Crystal record: Y4O3S3 (Pm)

The starting structure is that of La2O3 (P-3m1), with La replaced by Y and half of the O replaced by S in one ordered arrangement.

Structure relaxed by PBEsol in the program VASP. Also run on that structure: the hybrid PBEsol0 (VASP) and r2SCAN (VASP). Relaxed separately: the machine-learned potential MACE-MPA-0.

Computing times, on virtual CPUs of a shared server
Method | k-points | One run
PBEsol (VASP) | 4×7×3 | 3 min on 1 CPU
r2SCAN (VASP) | 4×7×3 | 6.1 min on 1 CPU
PBEsol0 (VASP) | 2×4×2 | 4.7 min on 6 CPUs
MACE-MPA-0 | n/a | under 1 s on 1 CPU
One run is the wall time to compute the 10-atom cell from scratch, at fixed geometry with those k-points, plus any analysis of its bands, orbitals and charges, which differs between methods.

The formation energy's elemental references include the S8 molecule.

data_Y4O3S3
_symmetry_space_group_name_H-M 'Pm'
_symmetry_Int_Tables_number 6
_cell_length_a 6.327
_cell_length_b 3.761
_cell_length_c 7.747
_cell_angle_alpha 90
_cell_angle_beta 94.9
_cell_angle_gamma 90
loop_
_atom_site_label
_atom_site_fract_x
_atom_site_fract_y
_atom_site_fract_z
O1 0.066 0 0.9307
O2 0.6176 0 0.6811
O3 0.3742 0.5 0.8405
S1 0.7619 0.5 0.1594
S2 0.3081 0 0.3284
S3 0.9741 0.5 0.5619
Y1 0.1941 0.5 0.0763
Y2 0.7237 0 0.4021
Y3 0.2615 0 0.7014
Y4 0.719 0.5 0.8182

Band gap (eV): PBEsol gives 2.16, PBEsol0 gives 3.90, r2SCAN gives 2.65
Formation energy (eV/atom): PBEsol gives −2.873, MACE-MPA-0 gives −2.840
Volume per atom (Å³): PBEsol gives 18.37, MACE-MPA-0 gives 19.79
Harmonic-mean electron mass (m_e): PBEsol gives 0.964

In PBEsol the gap is nearly direct; the valence edge is mainly S p; the conduction edge is mainly Y d.

At 0 K, MACE-MPA-0 finds almost no stiffness against one strain.